Relaxed structures from a DFT study of interstitial Ru in As2Se3 (C2/m)

They can include metastable forms and reference structures, such as a clean host or a free molecule. Learned potentials proposed many of the starting structures, and made any amorphous part.

A periodic cell (As20RuSe30, charge +2), relaxed in r2SCAN+rVV10:
51
Lattice="-0.8078 0 9.4708 6.8407 -9.333 0.0162 6.8407 9.333 0.0162" pbc="T T T"
Se 5.073 -5.632 0.334
Se 5.07 -1.834 0.335
Se 11.838 -0.015 0.302
Se 5 1.881 0.289
Se 4.914 5.602 0.513
As 9.354 -3.724 1.109
As 2.78 -1.908 1.251
As 9.417 0.093 1.305
As 2.57 1.782 1.291
As 9.624 3.78 1.268
Se 7.076 -7.437 2.734
Se 7.069 -0.03 2.736
Se 7.06 3.946 2.722
Se 7.056 7.253 2.73
Se 7.056 -3.735 2.903
Se 10.374 -1.805 3.135
Se 3.539 3.657 3.13
Ru 5.088 5.594 3.102
Se 3.612 -3.733 3.224
Se 3.292 0.016 3.274
Se 10.13 1.846 3.291
As 1.02 0.029 4.063
As 7.856 1.837 4.079
As 8.194 -5.469 4.231
As 8.187 -1.996 4.224
As 8.241 5.598 4.157
As 4.845 -5.597 5.344
As 4.845 -1.864 5.35
As 11.674 -0.004 5.4
As 4.839 1.871 5.388
As 4.884 5.601 5.443
Se 9.375 -3.734 6.092
Se 2.643 -1.87 6.318
Se 9.485 3.736 6.333
Se 9.44 -0.028 6.374
Se 2.604 1.895 6.359
Se 5.83 -3.733 6.689
Se 5.843 3.735 6.749
Se 5.843 7.465 6.749
Se 5.782 -7.486 6.769
Se 5.786 0.016 6.777
As 3.4 -3.73 8.063
As 10.158 -1.716 8.208
As 3.424 -0.025 8.176
As 10.263 1.896 8.19
As 3.316 3.582 8.201
Se 7.808 -5.652 9.089
Se 7.808 -1.817 9.085
Se 7.93 5.597 9.148
Se 1.016 -0.067 9.164
Se 7.856 1.936 9.179

A periodic cell (As20RuSe30, charge +4), relaxed in r2SCAN+rVV10 with forces of up to 0.14 eV/Å left:
51
Lattice="-0.8078 0 9.4708 6.8407 -9.333 0.0162 6.8407 9.333 0.0162" pbc="T T T"
Se 4.947 -1.814 0.187
Se 5.108 5.486 0.231
Se 5.011 -5.422 0.341
Se 11.92 -0.037 0.34
Se 5.053 1.724 0.258
As 9.733 -3.945 1.237
As 9.726 0.291 1.18
As 2.577 1.79 1.243
As 9.484 3.862 1.243
As 2.594 -1.848 1.315
Ru 8.581 -1.738 1.808
Se 6.969 3.73 2.473
Se 7.136 -7.501 2.701
Se 7.016 7.44 2.673
Se 6.988 -0.182 2.76
Se 7.146 -3.525 3.008
Se 3.414 -0.055 3.135
Se 10.157 1.785 3.078
Se 3.495 3.854 3.109
Se 3.304 -3.836 3.161
Se 10.099 -1.689 3.728
As 7.838 1.849 3.85
As 7.868 5.523 3.983
As 8.141 -5.743 4.111
As 1.213 -0.079 4.09
As 8.056 -2.25 4.896
As 4.673 5.724 5.238
As 4.673 -1.835 5.288
As 4.852 1.883 5.349
As 5.011 -5.58 5.451
As 11.887 0.139 5.518
Se 2.56 1.925 6.045
Se 2.468 -1.914 6.218
Se 9.569 3.622 6.253
Se 9.321 -3.779 6.374
Se 9.58 0.131 6.37
Se 5.793 -3.625 6.733
Se 5.671 -0.012 6.723
Se 5.795 7.463 6.691
Se 5.7 3.757 6.784
Se 5.971 -7.354 6.941
As 3.29 -3.691 8.13
As 10.103 -1.708 8.057
As 3.287 -0.052 8.09
As 10.311 2.056 8.143
As 3.564 3.568 8.235
Se 7.713 -1.975 8.842
Se 7.904 1.814 9.062
Se 7.791 5.6 9.104
Se 0.907 0.013 9.198
Se 7.777 -5.508 9.297

A periodic cell (As20RuSe30, charge +4, net moment 2 μB), relaxed in r2SCAN+rVV10:
51
Lattice="-0.8078 0 9.4708 6.8407 -9.333 0.0162 6.8407 9.333 0.0162" pbc="T T T"
Se 5.001 -5.47 0.285
Se 4.918 -1.872 0.266
Se 11.997 0.096 0.284
Se 5.005 1.731 0.299
Se 5.153 5.522 0.28
As 9.831 -3.978 1.221
As 9.832 0.242 1.22
As 2.595 -1.864 1.324
As 2.617 1.756 1.269
As 9.452 3.843 1.284
Ru 8.662 -1.871 1.761
Se 7.011 -7.435 2.604
Se 7.029 3.707 2.632
Se 6.98 7.468 2.712
Se 7.078 -3.504 2.898
Se 7.092 -0.225 2.914
Se 10.256 1.729 3.134
Se 3.4 3.868 3.119
Se 3.351 -3.747 3.155
Se 3.339 0.028 3.162
Se 10.297 -1.874 3.612
As 7.96 -5.603 3.963
As 1.093 0.017 4.024
As 7.989 1.883 3.991
As 7.956 5.599 4.057
As 8.123 -1.846 4.653
As 4.886 -5.599 5.425
As 4.705 -1.867 5.367
As 4.909 1.863 5.437
As 11.691 -0.003 5.499
As 4.877 5.589 5.494
Se 2.475 -1.86 6.23
Se 2.649 1.942 6.227
Se 9.467 3.662 6.227
Se 9.439 -3.771 6.4
Se 9.414 0.021 6.397
Se 5.743 -3.693 6.767
Se 5.757 -0.05 6.774
Se 5.814 -7.424 6.877
Se 5.841 3.682 6.887
Se 5.724 7.467 6.894
As 10.019 -1.882 8.028
As 3.281 -3.687 8.121
As 3.29 -0.043 8.131
As 10.31 2.021 8.194
As 3.47 3.573 8.172
Se 7.513 -1.88 8.853
Se 7.878 -5.496 9.201
Se 0.939 0.017 9.151
Se 7.863 1.761 9.219
Se 7.772 5.585 9.175

A periodic cell (As20RuSe30), relaxed in r2SCAN+rVV10:
51
Lattice="-0.8078 0 9.4708 6.8407 -9.333 0.0162 6.8407 9.333 0.0162" pbc="T T T"
Se 5.049 -5.598 0.221
Se 4.953 1.938 0.296
Se 4.902 -1.777 0.406
Se 11.893 0.04 0.372
Se 5.01 5.629 0.366
As 9.401 -3.717 1.086
As 2.529 1.931 1.144
As 9.482 -0.087 1.182
As 9.467 3.741 1.25
As 2.691 -1.733 1.391
Se 6.988 -3.707 2.7
Se 7.009 -7.403 2.764
Se 7.045 0.009 2.777
Se 7.204 3.735 2.762
Se 10.188 -1.959 2.968
Se 3.37 3.753 3.003
Se 3.384 0.104 3.114
Se 3.502 -3.648 3.238
Se 6.866 7.542 3.215
Se 10.351 1.798 3.33
As 8.045 -5.523 4.022
As 7.991 -1.904 4.063
As 1.229 0.168 4.193
As 8.064 1.788 4.17
As 8.174 5.595 4.225
Ru 4.984 7.234 4.811
As 4.961 4.85 4.952
As 11.213 0.224 5.217
As 4.831 -5.572 5.362
As 4.814 -1.883 5.43
As 5.188 1.809 5.663
Se 9.912 -3.481 6.005
Se 2.845 1.932 6.213
Se 2.561 -1.826 6.273
Se 9.449 3.761 6.316
Se 9.159 0.084 6.38
Se 5.71 -7.539 6.649
Se 5.773 -3.728 6.775
Se 5.802 -0.153 7.033
Se 6.076 7.479 7.026
Se 6.035 3.626 7.062
As 10.745 -1.855 8.141
As 3.298 0.024 8.139
As 3.482 3.74 8.147
As 3.301 -3.803 8.181
As 10.166 1.867 8.16
Se 7.845 -5.62 8.882
Se 7.797 -1.824 9.133
Se 0.922 0.033 9.129
Se 7.811 1.924 9.149
Se 7.818 5.532 9.216

A periodic cell (As20RuSe30, charge -2), relaxed in r2SCAN+rVV10 with forces of up to 0.17 eV/Å left:
51
Lattice="-0.8078 0 9.4708 6.8407 -9.333 0.0162 6.8407 9.333 0.0162" pbc="T T T"
Se 5.041 5.758 0.21
Se 11.776 -0.006 0.325
Se 5.092 1.973 0.344
Se 5.004 -5.701 0.364
Se 5.277 -1.863 0.481
As 2.784 1.766 1.212
As 9.153 -0.144 1.268
As 9.501 3.649 1.318
Ru 7.793 -2.564 1.375
As 2.883 -1.95 1.387
As 9.625 -3.953 1.459
Se 7.126 7.494 2.627
Se 7.072 -7.589 2.763
Se 6.614 -4.153 2.845
Se 7.021 3.828 2.817
Se 7.036 0.322 2.855
Se 10.25 1.943 3.228
Se 3.387 -3.691 3.318
Se 3.483 0.008 3.271
Se 10.523 -1.676 3.402
Se 3.414 3.654 3.466
As 8.053 -1.854 3.688
As 1.212 -0.061 4.066
As 7.965 5.682 4.106
As 7.928 -5.753 4.172
As 8.113 2.041 4.254
As 11.514 -0.123 5.151
As 4.629 2.009 5.26
As 4.731 5.63 5.314
As 4.963 -1.848 5.472
As 4.926 -5.644 5.554
Se 9.394 0.083 6.211
Se 9.364 -3.698 6.323
Se 2.733 -1.84 6.401
Se 2.565 1.823 6.44
Se 9.486 3.879 6.375
Se 5.775 7.5 6.56
Se 5.82 0.077 6.728
Se 5.739 3.784 6.687
Se 5.903 -3.723 6.834
Se 5.765 -7.387 6.988
As 3.525 0.006 8.134
As 3.371 3.824 8.09
As 3.47 -3.795 8.242
As 10.23 -1.827 8.18
As 10.246 1.779 8.166
Se 7.72 -1.584 8.717
Se 7.908 -5.566 9.22
Se 1.128 -0.011 9.183
Se 7.748 1.938 9.238
Se 7.964 5.683 9.188

A periodic cell (As20RuSe30, charge -4), relaxed in r2SCAN+rVV10 with forces of up to 0.13 eV/Å left:
51
Lattice="-0.8078 0 9.4708 6.8407 -9.333 0.0162 6.8407 9.333 0.0162" pbc="T T T"
Se 5.066 -5.705 0.206
Se 5.05 -1.916 0.178
Se 11.936 -0.009 0.21
Se 5 5.709 0.232
Se 5.032 1.933 0.437
As 8.849 -3.503 1.228
As 9.551 0.02 1.15
As 2.577 -1.852 1.313
As 9.538 3.646 1.38
As 2.759 2.089 1.739
Se 6.76 -3.468 2.256
Se 7.224 7.626 2.649
Se 7.149 -0.083 2.845
Se 7.104 -7.295 2.886
Se 7.281 3.714 2.933
Se 10.402 1.791 3.085
Se 10.784 -2.191 3.163
Se 3.664 3.779 3.22
Se 3.714 -3.774 3.281
Se 3.49 0.066 3.307
Ru 8.789 -3.687 3.782
As 1.176 -0.005 4.09
As 8.204 1.783 4.144
As 7.588 -5.653 4.628
As 7.71 -1.728 4.613
As 8.545 5.312 4.563
As 11.534 -0.599 4.738
As 5.175 -5.491 5.274
As 4.493 1.92 5.4
As 5.045 -1.779 5.451
As 5.118 5.391 5.481
Se 9.4 -0.283 5.825
Se 9.618 -3.836 6.193
Se 2.645 -1.836 6.3
Se 9.125 3.71 6.29
Se 2.343 1.841 6.494
Se 5.933 7.416 6.516
Se 5.764 0.174 6.74
Se 5.716 -7.418 6.782
Se 5.845 -3.706 6.823
Se 5.735 3.513 6.933
As 3.268 -3.62 8.102
As 10.223 -1.917 8.094
As 10.499 1.925 8.07
As 3.236 0.096 8.237
As 3.357 3.763 8.412
Se 7.849 -1.496 8.658
Se 0.991 -0.052 9.231
Se 7.807 5.637 9.256
Se 7.768 -5.574 9.377
Se 7.773 1.858 9.383

A periodic cell (As20RuSe30, charge -3, net moment 1 μB), relaxed in r2SCAN+rVV10 with forces of up to 0.21 eV/Å left:
51
Lattice="-0.8078 0 9.4708 6.8407 -9.333 0.0162 6.8407 9.333 0.0162" pbc="T T T"
Se 5.071 -5.69 0.228
Se 5.046 -1.874 0.153
Se 11.95 0.032 0.212
Se 4.956 5.731 0.239
Se 5.034 1.922 0.433
As 8.814 -3.531 1.246
As 9.517 0.022 1.163
As 2.538 -1.846 1.311
As 9.524 3.656 1.384
As 2.799 2.064 1.755
Se 6.743 -3.602 2.328
Se 7.25 7.601 2.681
Se 7.172 -0.119 2.813
Se 7.144 -7.319 2.915
Se 7.282 3.713 2.907
Se 10.397 1.804 3.083
Se 3.67 -3.753 3.249
Se 10.792 -2.193 3.161
Se 3.717 3.788 3.212
Se 3.525 0.047 3.295
Ru 8.818 -3.724 3.792
As 1.232 -0.015 4.133
As 8.21 1.768 4.137
As 8.496 5.32 4.505
As 7.61 -5.665 4.636
As 7.711 -1.747 4.6
As 11.521 -0.6 4.728
As 5.104 -5.528 5.38
As 4.998 -1.775 5.446
As 4.554 1.942 5.353
As 5.101 5.402 5.477
Se 9.377 -0.278 5.802
Se 9.596 -3.816 6.227
Se 9.266 3.693 6.179
Se 2.615 -1.826 6.299
Se 2.358 1.914 6.37
Se 5.907 7.415 6.516
Se 5.752 0.163 6.733
Se 5.734 -7.399 6.825
Se 5.825 -3.692 6.848
Se 5.797 3.542 6.889
As 3.272 -3.594 8.127
As 10.187 -1.906 8.081
As 3.219 0.089 8.238
As 10.494 1.891 8.16
As 3.345 3.785 8.43
Se 7.832 -1.47 8.672
Se 0.977 -0.019 9.235
Se 7.792 5.637 9.248
Se 7.789 -5.589 9.374
Se 7.776 1.863 9.368

A periodic cell (As20RuSe30, charge -1, net moment 1 μB), relaxed in r2SCAN+rVV10 with forces of up to 0.11 eV/Å left:
51
Lattice="-0.8078 0 9.4708 6.8407 -9.333 0.0162 6.8407 9.333 0.0162" pbc="T T T"
Se 5.042 -5.6 0.246
Se 4.951 1.945 0.314
Se 4.889 -1.769 0.412
Se 11.889 0.051 0.362
Se 4.995 5.643 0.39
As 9.372 -3.699 1.08
As 2.53 1.939 1.122
As 9.466 -0.087 1.165
As 9.466 3.736 1.331
As 2.668 -1.716 1.356
Se 6.982 -7.399 2.745
Se 6.959 -3.695 2.69
Se 7.172 3.805 2.742
Se 7.054 -0.002 2.805
Se 3.325 3.77 2.943
Se 10.202 -1.986 2.985
Se 3.368 0.112 3.11
Se 3.473 -3.646 3.215
Se 6.834 7.55 3.232
Se 10.325 1.818 3.288
As 8.017 -5.514 3.991
As 8.011 -1.914 4.06
As 1.215 0.196 4.182
As 8.101 1.76 4.19
As 8.127 5.593 4.197
Ru 4.999 7.177 4.854
As 4.979 4.741 4.979
As 11.237 0.165 5.206
As 4.845 -5.6 5.388
As 4.846 -1.88 5.445
As 5.195 1.932 5.632
Se 9.94 -3.531 6.019
Se 2.86 1.962 6.217
Se 2.595 -1.805 6.268
Se 9.148 0.089 6.335
Se 9.46 3.764 6.324
Se 5.707 -7.569 6.689
Se 5.793 -3.741 6.782
Se 5.811 -0.13 7.005
Se 6.07 3.675 7.113
Se 6.119 7.393 7.069
As 10.784 -1.867 8.127
As 3.318 0.033 8.092
As 3.301 -3.81 8.226
As 10.167 1.854 8.153
As 3.5 3.76 8.164
Se 7.854 -5.609 8.867
Se 7.771 -1.801 9.098
Se 0.919 0.031 9.079
Se 7.805 1.906 9.184
Se 7.832 5.52 9.231

A periodic cell (As20RuSe30, charge +1, net moment 1 μB), relaxed in r2SCAN+rVV10 with forces of up to 0.10 eV/Å left:
51
Lattice="-0.8078 0 9.4708 6.8407 -9.333 0.0162 6.8407 9.333 0.0162" pbc="T T T"
Se 11.833 0.008 0.312
Se 4.993 1.861 0.299
Se 5.02 -5.609 0.352
Se 5.019 -1.857 0.354
Se 4.958 5.601 0.454
As 9.401 -3.727 1.065
As 2.732 -1.902 1.261
As 9.441 0.056 1.286
As 2.595 1.816 1.272
As 9.575 3.77 1.277
Se 7.071 -7.384 2.748
Se 7.025 3.946 2.731
Se 7.02 7.254 2.737
Se 7.068 -0.082 2.751
Se 7.061 -3.734 2.913
Ru 5.065 5.595 3.122
Se 3.55 -3.734 3.167
Se 10.378 -1.796 3.175
Se 3.26 0.009 3.218
Se 10.104 1.856 3.234
Se 3.538 3.652 3.167
As 1.003 0.055 4.025
As 7.845 1.816 4.04
As 8.179 -5.473 4.242
As 8.177 -1.991 4.236
As 8.203 5.601 4.155
As 4.87 -5.582 5.396
As 4.871 -1.881 5.401
As 11.746 0.065 5.449
As 4.905 1.802 5.436
As 4.968 5.597 5.473
Se 9.461 -3.733 6.102
Se 2.624 -1.871 6.298
Se 2.622 1.853 6.344
Se 9.464 3.739 6.311
Se 9.464 0.011 6.357
Se 5.835 -3.733 6.731
Se 5.81 -7.394 6.818
Se 5.811 -0.074 6.824
Se 5.874 3.549 6.783
Se 5.872 7.652 6.784
As 3.324 -3.732 8.072
As 3.368 3.584 8.145
As 10.212 -1.72 8.158
As 3.384 -0.041 8.187
As 10.224 1.909 8.197
Se 7.83 -5.636 9.042
Se 7.83 -1.833 9.04
Se 0.995 -0.035 9.148
Se 7.878 5.597 9.114
Se 7.836 1.901 9.164

A periodic cell (As20RuSe30, charge +3, net moment 1 μB), relaxed in r2SCAN+rVV10:
51
Lattice="-0.8078 0 9.4708 6.8407 -9.333 0.0162 6.8407 9.333 0.0162" pbc="T T T"
Se 11.851 -0.007 0.283
Se 5.015 1.877 0.291
Se 5.074 -5.626 0.356
Se 5.059 -1.854 0.364
Se 4.916 5.608 0.48
As 9.338 -3.683 1.02
As 2.763 -1.918 1.26
As 9.444 0.114 1.306
As 2.603 1.769 1.324
As 9.616 3.787 1.271
Se 7.086 -7.43 2.716
Se 7.078 -0.05 2.702
Se 7.047 3.933 2.7
Se 7.034 7.242 2.719
Se 7.071 -3.751 2.889
Ru 5.045 5.577 3.039
Se 3.579 -3.734 3.201
Se 10.408 -1.782 3.188
Se 3.594 3.608 3.215
Se 3.266 0.003 3.278
Se 10.114 1.849 3.279
As 0.994 0.026 4.054
As 7.841 1.827 4.061
As 8.186 -5.487 4.221
As 8.165 -1.981 4.181
As 8.222 5.58 4.156
As 4.879 -5.587 5.382
As 4.889 -1.861 5.402
As 11.668 0.015 5.385
As 4.83 1.861 5.393
As 4.841 5.595 5.444
Se 9.357 -3.737 6.112
Se 2.664 -1.871 6.331
Se 9.499 3.738 6.335
Se 9.442 -0.006 6.368
Se 2.601 1.87 6.375
Se 5.854 -3.734 6.737
Se 5.834 3.735 6.721
Se 5.82 7.466 6.713
Se 5.793 -7.477 6.793
Se 5.803 0.014 6.816
As 3.404 -3.724 8.091
As 10.159 -1.685 8.161
As 3.432 -0.035 8.203
As 10.272 1.918 8.202
As 3.316 3.565 8.188
Se 7.801 -1.796 9.047
Se 7.813 -5.647 9.103
Se 7.92 5.6 9.147
Se 1.024 -0.042 9.181
Se 7.863 1.93 9.184

A periodic cell (As20RuSe30, charge +4), relaxed in r2SCAN+rVV10 with forces of up to 0.12 eV/Å left:
51
Lattice="-0.8078 0 9.4708 6.8407 -9.333 0.0162 6.8407 9.333 0.0162" pbc="T T T"
Se 11.908 0.064 0.227
Se 5.061 5.606 0.307
Se 4.883 -1.953 0.381
Se 5.006 1.824 0.427
Se 5.316 -5.501 0.689
As 9.372 0.081 1.03
As 2.504 -1.765 1.243
As 9.581 -3.826 1.335
As 2.676 1.854 1.399
As 10.042 3.814 1.768
Se 7.238 3.728 2.374
Se 7.086 -0.059 2.607
Se 6.848 7.529 2.589
Se 7.001 -7.419 2.727
Se 7.115 -3.68 2.821
Se 3.24 -0.097 3.205
Se 10.288 1.899 3.196
Se 3.433 3.676 3.205
Se 3.254 -3.618 3.304
Se 10.353 -1.786 3.487
As 7.928 1.906 3.914
As 7.733 5.61 3.933
As 0.976 -0.007 4.033
As 8.034 -5.613 4.138
As 8.008 -1.793 4.154
As 11.505 -0.356 5.181
As 4.813 5.456 5.406
As 4.771 -5.457 5.482
As 5.102 -1.759 5.533
As 4.985 1.801 5.514
Se 2.755 -1.847 6.206
Se 9.278 3.781 6.208
Se 2.689 1.81 6.341
Se 9.417 -3.811 6.39
Se 9.435 0.129 6.372
Se 5.788 7.356 6.625
Se 5.749 -7.204 6.877
Se 5.754 -3.68 6.899
Se 5.826 3.681 6.853
Se 5.945 0.055 6.985
As 10.536 1.64 8.005
As 3.171 -3.395 8.1
As 10.207 -2.017 8.174
As 3.358 0.107 8.243
As 3.391 3.687 8.165
Ru 9.331 3.598 8.728
Se 7.718 5.652 8.88
Se 7.874 -1.925 9.13
Se 0.986 0.078 9.125
Se 7.561 1.904 9.161
Se 7.885 -5.545 9.28

A periodic cell (As20RuSe30, charge +4), relaxed in r2SCAN+rVV10 with forces of up to 0.13 eV/Å left:
51
Lattice="-0.8078 0 9.4708 6.8407 -9.333 0.0162 6.8407 9.333 0.0162" pbc="T T T"
Se 5.023 1.849 0.217
Se 5.096 5.588 0.287
Se 4.978 -5.656 0.413
Se 11.821 0.037 0.425
Se 5.106 -2.008 0.54
As 2.648 1.887 1.038
As 9.577 -3.665 1.313
As 9.425 3.665 1.344
As 9.467 0.007 1.376
As 2.708 -2.082 1.503
Se 7.125 -3.766 2.671
Se 6.964 -0.007 2.699
Se 7.062 -7.424 2.841
Se 7.005 3.742 2.767
Se 7.055 7.451 2.849
Se 3.389 -3.77 3.235
Se 10.199 -1.807 3.193
Se 10.157 1.869 3.192
Se 3.536 3.737 3.316
Se 3.468 -0.022 3.426
As 7.935 -1.871 4.049
As 1.183 0.022 4.097
As 7.909 1.824 4.087
As 8.049 -5.572 4.16
As 7.988 5.561 4.22
As 4.628 5.319 5.063
As 4.698 1.726 5.296
As 4.676 -1.797 5.395
As 11.565 0.109 5.438
As 5.067 -5.547 5.506
Se 9.428 -3.71 6.296
Se 2.437 2.041 6.264
Se 9.619 3.755 6.279
Se 2.422 -1.925 6.435
Se 9.365 -0.033 6.437
Ru 0.996 0.115 6.517
Se 5.65 3.694 6.638
Se 5.93 7.754 6.67
Se 5.683 -0.038 6.773
Se 5.845 -7.577 6.902
Se 5.771 -3.657 6.864
As 3.385 3.848 8.093
As 10.292 -1.771 8.232
As 3.386 -3.859 8.318
As 10.095 1.81 8.257
As 3.518 -0.257 8.467
Se 7.956 -1.922 9.129
Se 1.01 -0.027 9.093
Se 7.787 1.91 9.149
Se 7.848 -5.585 9.186
Se 7.829 5.621 9.285

A periodic cell (As20RuSe30, charge +4, net moment 2 μB), relaxed in r2SCAN+rVV10:
51
Lattice="-0.8078 0 9.4708 6.8407 -9.333 0.0162 6.8407 9.333 0.0162" pbc="T T T"
Se 11.982 0.089 0.214
Se 5.097 5.598 0.317
Se 4.934 -1.951 0.419
Se 5.023 1.847 0.432
Se 5.153 -5.499 0.782
As 9.473 0.089 1.042
As 9.597 -3.798 1.309
As 2.555 -1.747 1.316
As 2.675 1.89 1.374
As 9.75 3.775 1.762
Se 7.094 -0.067 2.585
Se 6.868 7.537 2.636
Se 6.98 -7.407 2.658
Se 6.982 3.734 2.656
Se 7.104 -3.65 2.761
Se 3.243 -0.087 3.191
Se 3.25 -3.63 3.287
Se 10.214 1.898 3.252
Se 3.396 3.679 3.265
Se 10.352 -1.823 3.479
As 0.963 0.023 4.016
As 7.877 1.864 4.013
As 7.965 -5.594 4.086
As 7.987 -1.779 4.125
As 7.765 5.617 4.057
As 11.506 -0.381 5.135
As 4.783 -5.452 5.384
As 4.814 5.435 5.392
As 5.05 -1.763 5.486
As 4.984 1.796 5.516
Se 9.266 3.74 6.149
Se 2.714 -1.86 6.253
Se 9.433 -3.811 6.413
Se 9.466 0.106 6.382
Se 2.698 1.813 6.371
Se 5.804 7.347 6.598
Se 5.804 -7.198 6.76
Se 5.76 -3.682 6.809
Se 5.839 3.67 6.856
Se 5.934 0.02 6.954
As 10.643 1.623 7.945
As 3.213 -3.357 8.133
As 10.253 -2.031 8.145
As 3.366 0.147 8.242
As 3.423 3.702 8.196
Ru 9.398 3.602 8.605
Se 7.781 5.62 8.925
Se 7.928 -1.931 9.127
Se 1.007 0.107 9.147
Se 7.676 1.871 9.136
Se 7.89 -5.525 9.268

A periodic cell (As20RuSe30, charge +3, net moment 1 μB), relaxed in r2SCAN+rVV10 with forces of up to 0.12 eV/Å left:
51
Lattice="-0.8078 0 9.4708 6.8407 -9.333 0.0162 6.8407 9.333 0.0162" pbc="T T T"
Se 4.924 -5.689 0.315
Se 4.935 -1.739 0.304
Se 4.982 5.619 0.344
Se 11.943 0.005 0.392
Se 5.101 1.901 0.362
As 7.243 -3.733 0.523
As 2.617 -1.893 1.309
As 9.444 3.793 1.334
As 9.592 0.14 1.496
As 2.753 1.753 1.489
Ru 9.588 -3.712 1.593
Se 7.086 3.797 2.736
Se 7.093 7.441 2.741
Se 7.219 -7.507 2.891
Se 7.357 -3.734 2.905
Se 7.22 0.068 2.899
Se 3.477 -3.717 3.056
Se 3.525 3.858 3.145
Se 10.371 -1.956 3.162
Se 3.499 -0.07 3.166
Se 10.332 1.975 3.175
As 1.256 -0.092 4.147
As 8.116 5.618 4.111
As 8.091 1.993 4.157
As 8.297 -5.858 4.439
As 8.321 -1.56 4.465
As 4.932 -5.596 5.443
As 4.932 -1.84 5.44
As 11.8 0.037 5.377
As 4.939 1.856 5.364
As 4.832 5.623 5.385
Se 9.464 0.044 6.088
Se 2.617 1.864 6.086
Se 9.484 -3.709 6.326
Se 2.668 -1.874 6.264
Se 9.51 3.771 6.286
Se 5.94 -3.717 6.714
Se 5.876 -7.472 6.813
Se 5.873 0.029 6.815
Se 5.788 3.735 6.822
Se 5.804 7.498 6.81
As 3.247 -3.717 8.047
As 10.373 -1.892 8.223
As 3.54 3.795 8.196
As 3.357 0.063 8.315
As 10.204 1.842 8.346
Se 7.836 5.621 9.087
Se 1.013 0.128 9.227
Se 7.854 1.774 9.243
Se 7.945 -5.571 9.382
Se 7.96 -1.868 9.375

A periodic cell (As20RuSe30, charge +3, net moment 3 μB), relaxed in r2SCAN+rVV10 with forces of up to 0.11 eV/Å left:
51
Lattice="-0.8078 0 9.4708 6.8407 -9.333 0.0162 6.8407 9.333 0.0162" pbc="T T T"
Se 5.009 -5.638 0.309
Se 5.014 -1.786 0.307
Se 11.944 0.017 0.369
Se 5.1 1.885 0.351
Se 4.935 5.617 0.356
As 2.682 -1.905 1.361
As 9.51 3.801 1.372
As 9.663 0.157 1.473
As 2.821 1.74 1.465
Ru 9.582 -3.716 1.564
Se 7.143 3.77 2.748
Se 7.19 -7.464 2.81
Se 7.391 -3.712 2.833
Se 7.183 0.028 2.799
Se 7.147 7.465 2.759
Se 3.505 -3.722 3.153
Se 10.312 -1.956 3.177
Se 3.534 -0.045 3.225
Se 10.361 1.941 3.235
Se 3.476 3.86 3.162
As 1.266 -0.012 4.136
As 8.093 1.909 4.138
As 8.132 5.617 4.134
As 8.155 -5.734 4.297
As 8.147 -1.7 4.293
As 4.906 -1.746 5.439
As 11.748 0.008 5.449
As 4.899 1.898 5.426
As 4.859 5.621 5.419
As 4.92 -5.683 5.451
Se 2.636 1.906 6.237
Se 2.663 -1.831 6.294
Se 9.486 0 6.263
Se 9.51 3.727 6.316
Se 9.49 -3.71 6.366
Se 5.9 -3.717 6.771
Se 5.866 0.051 6.844
Se 5.874 -7.48 6.858
Se 5.804 3.767 6.857
Se 5.802 7.472 6.858
As 3.232 -3.723 8.088
As 10.31 -1.901 8.188
As 3.384 0.061 8.248
As 3.479 3.805 8.166
As 10.227 1.838 8.258
Se 7.833 5.619 9.193
Se 1.063 0.083 9.26
Se 7.902 1.815 9.267
Se 7.977 -5.564 9.399
Se 7.976 -1.877 9.396
As 6.319 -3.732 9.466

A periodic cell (As20RuSe30, charge +1, net moment 1 μB), relaxed in r2SCAN+rVV10:
51
Lattice="-0.8078 0 9.4708 6.8407 -9.333 0.0162 6.8407 9.333 0.0162" pbc="T T T"
Se 5.073 -1.865 0.162
Se 5.019 1.816 0.293
Se 5.104 5.524 0.254
Se 4.965 -5.535 0.351
Se 11.816 0.064 0.368
As 9.498 3.926 0.977
As 2.671 1.813 1.221
As 2.725 -1.758 1.263
As 9.63 -3.811 1.418
As 9.468 -0.019 1.377
Se 7.028 7.49 2.561
Se 7.275 -3.761 2.708
Se 7.036 -0.067 2.74
Se 6.768 3.622 2.716
Se 7.101 -7.473 2.79
Se 3.435 -0.111 3.125
Se 4.238 -3.729 3.244
Se 10.347 -1.794 3.195
Se 3.554 3.705 3.206
Se 10.233 1.734 3.308
Ru 9.261 4.075 3.381
As 1.172 -0.055 4.015
As 8.105 -1.881 4.1
As 7.917 1.832 4.143
As 7.5 5.584 4.071
As 8.199 -5.693 4.177
As 4.819 -2.209 5.105
As 4.861 5.636 5.387
As 5.148 -5.707 5.453
As 11.643 0.021 5.525
As 4.941 1.841 5.463
Se 9.614 3.753 5.92
Se 2.642 -1.976 6.136
Se 2.637 1.828 6.128
Se 9.43 -3.709 6.357
Se 9.399 -0.009 6.434
Se 5.901 -3.79 6.746
Se 5.814 3.794 6.739
Se 5.818 7.482 6.781
Se 5.806 -7.558 7.012
Se 5.848 0.154 6.97
As 3.343 -3.62 7.923
As 3.614 0.028 8.096
As 3.384 3.783 8.146
As 10.11 -1.906 8.173
As 10.234 1.803 8.28
Se 7.835 5.649 8.897
Se 7.88 -5.6 9.243
Se 7.849 -1.927 9.212
Se 0.991 -0.055 9.245
Se 7.784 1.998 9.298
